Relaxed structures: TiVP2S6

Sheets with different numbers of (001) layers were taken from layered TiVP2S6, stacked as in the bulk. Indices refer to the conventional cell of the ordered crystal (C2). Each sheet stands free in vacuum, and its atoms and in-plane lattice relaxed.

A sheet of TiVP2S6 (C2), 1 layer, spin-polarized, relaxed in PBE+D3(BJ) (VASP) (doubtful):
10
Lattice="5.8358 -0.0003 0 -2.9176 5.0541 0 0 0 16.1463" pbc="T T F"
S 3.84 0.035 6.494
S 1.028 1.711 6.494
S 3.886 3.308 6.494
P 0 0 6.978
V 2.918 1.684 8.073
Ti 0 3.369 8.073
P 0 0 9.169
S 1.996 0.035 9.653
S 4.807 1.711 9.653
S 1.95 3.308 9.653

A sheet of TiVP2S6 (C2), 2 layers, spin-polarized, relaxed in PBE+D3(BJ) (VASP) (doubtful):
20
Lattice="5.8296 -0.0017 0 -2.9157 5.0508 0 0 0 22.348" pbc="T T F"
S 3.844 0.026 6.481
S 1.03 1.7 6.481
S 3.884 3.3 6.482
P -2.911 5.044 6.979
V 2.92 1.674 8.061
Ti 0.003 3.36 8.063
P -2.909 5.039 9.171
S 2.008 0.025 9.634
S 4.804 1.707 9.63
S 1.946 3.288 9.629
S 2.85 1.722 12.719
S 0.055 3.407 12.714
S 2.91 4.987 12.718
P -0.977 1.693 13.176
Ti 1.941 0.004 14.285
V 1.939 3.372 14.287
P -0.974 1.688 15.369
S 1.017 1.723 15.867
S 3.829 3.394 15.866
S 0.974 4.997 15.867
